Relaxed structures: Ga5AlP2Sb4

Biaxial strain was applied to Ga5AlP2Sb4 in the (001) plane. Positive strain is tensile. Indices refer to the conventional cell of the ordered crystal (C2). The atoms and the rest of the lattice relaxed, so that the only stress is the imposed one.

Ga5AlP2Sb4 (C2), relaxed in PBEsol (VASP):
{"group": "C2", "cell": {"a": 17.558, "b": 5.903, "c": 5.89, "beta": 90.01}, "sites": [["Al", "2a", 0, 0.6362, 0], ["Ga", "2b", 0, 0.1929, 0.5], ["Ga", "4c", 0.1606, 0.1845, 0.0304], ["Ga", "4c", 0.1608, 0.6502, 0.4695], ["P", "4c", 0.0779, 0.4159, 0.2514], ["Sb", "4c", 0.0835, 0.9174, 0.7497], ["Sb", "4c", 0.2463, 0.4175, 0.7506]]}

Ga5AlP2Sb4 (C2), -0.8% biaxial strain in the (001) plane, relaxed in r2SCAN (VASP):
{"group": "C2", "cell": {"a": 17.488, "b": 5.874, "c": 5.945, "beta": 90.03}, "sites": [["Al", "2a", 0, 0.6359, 0], ["Ga", "2b", 0, 0.193, 0.5], ["Ga", "4c", 0.1606, 0.1843, 0.0293], ["Ga", "4c", 0.1607, 0.6505, 0.4704], ["P", "4c", 0.0779, 0.4164, 0.2508], ["Sb", "4c", 0.0832, 0.917, 0.7499], ["Sb", "4c", 0.2464, 0.4174, 0.7504]]}

Ga5AlP2Sb4 (C2), -0.8% biaxial strain in the (001) plane, relaxed in PBEsol (VASP):
{"group": "C2", "cell": {"a": 17.418, "b": 5.856, "c": 5.933, "beta": 90.01}, "sites": [["Al", "2a", 0, 0.6362, 0], ["Ga", "2b", 0, 0.1928, 0.5], ["Ga", "4c", 0.1605, 0.1843, 0.0307], ["Ga", "4c", 0.1608, 0.6503, 0.4691], ["P", "4c", 0.0777, 0.416, 0.2515], ["Sb", "4c", 0.0836, 0.9173, 0.7496], ["Sb", "4c", 0.2459, 0.4175, 0.7507]]}

Ga5AlP2Sb4 (C2), -1.6% biaxial strain in the (001) plane, relaxed in r2SCAN (VASP):
{"group": "C2", "cell": {"a": 17.347, "b": 5.826, "c": 5.986, "beta": 90.02}, "sites": [["Al", "2a", 0, 0.636, 0], ["Ga", "2b", 0, 0.193, 0.5], ["Ga", "4c", 0.1605, 0.1843, 0.0294], ["Ga", "4c", 0.1608, 0.6504, 0.4702], ["P", "4c", 0.0777, 0.4164, 0.2509], ["Sb", "4c", 0.0833, 0.9169, 0.7497], ["Sb", "4c", 0.2462, 0.4175, 0.7505]]}

Ga5AlP2Sb4 (C2), -1.6% biaxial strain in the (001) plane, relaxed in PBEsol (VASP):
{"group": "C2", "cell": {"a": 17.277, "b": 5.808, "c": 5.975, "beta": 90.01}, "sites": [["Al", "2a", 0, 0.6362, 0], ["Ga", "2b", 0, 0.1928, 0.5], ["Ga", "4c", 0.1604, 0.1841, 0.0311], ["Ga", "4c", 0.1608, 0.6505, 0.4687], ["P", "4c", 0.0775, 0.416, 0.2516], ["Sb", "4c", 0.0837, 0.9172, 0.7494], ["Sb", "4c", 0.2455, 0.4176, 0.7508]]}

Ga5AlP2Sb4 (C2), -2.4% biaxial strain in the (001) plane, relaxed in r2SCAN (VASP):
{"group": "C2", "cell": {"a": 17.206, "b": 5.779, "c": 6.026, "beta": 90.02}, "sites": [["Al", "2a", 0, 0.6358, 0], ["Ga", "2b", 0, 0.1932, 0.5], ["Ga", "4c", 0.1604, 0.1841, 0.0295], ["Ga", "4c", 0.1608, 0.6505, 0.4701], ["P", "4c", 0.0776, 0.4165, 0.251], ["Sb", "4c", 0.0833, 0.9168, 0.7495], ["Sb", "4c", 0.2459, 0.4175, 0.7506]]}

Ga5AlP2Sb4 (C2), -2.4% biaxial strain in the (001) plane, relaxed in PBEsol (VASP):
{"group": "C2", "cell": {"a": 17.137, "b": 5.761, "c": 6.018, "beta": 90.0}, "sites": [["Al", "2a", 0, 0.6362, 0], ["Ga", "2b", 0, 0.1928, 0.5], ["Ga", "4c", 0.1603, 0.1839, 0.0315], ["Ga", "4c", 0.1608, 0.6508, 0.4682], ["P", "4c", 0.0774, 0.4161, 0.2518], ["Sb", "4c", 0.0838, 0.9171, 0.7492], ["Sb", "4c", 0.2451, 0.4176, 0.7509]]}

Ga5AlP2Sb4 (C2), -2.4% biaxial strain in the (001) plane, other dimensions held, relaxed in r2SCAN (VASP):
{"group": "C2", "cell": {"a": 17.206, "b": 5.779, "c": 5.906, "beta": 90.03}, "sites": [["Al", "2a", 0, 0.6361, 0], ["Ga", "2b", 0, 0.1927, 0.5], ["Ga", "4c", 0.1605, 0.1844, 0.0305], ["Ga", "4c", 0.1607, 0.6504, 0.4691], ["P", "4c", 0.0775, 0.4163, 0.2511], ["Sb", "4c", 0.0835, 0.9169, 0.7498], ["Sb", "4c", 0.2459, 0.4176, 0.7505]]}

Ga5AlP2Sb4 (C2), -2.4% biaxial strain in the (001) plane, other dimensions held, relaxed in PBEsol (VASP):
{"group": "C2", "cell": {"a": 17.137, "b": 5.761, "c": 5.89, "beta": 90.01}, "sites": [["Al", "2a", 0, 0.6368, 0], ["Ga", "2b", 0, 0.1921, 0.5], ["Ga", "4c", 0.1603, 0.1845, 0.0324], ["Ga", "4c", 0.1608, 0.6503, 0.4673], ["P", "4c", 0.0772, 0.4159, 0.2519], ["Sb", "4c", 0.0841, 0.9172, 0.7494], ["Sb", "4c", 0.2452, 0.4177, 0.7509]]}
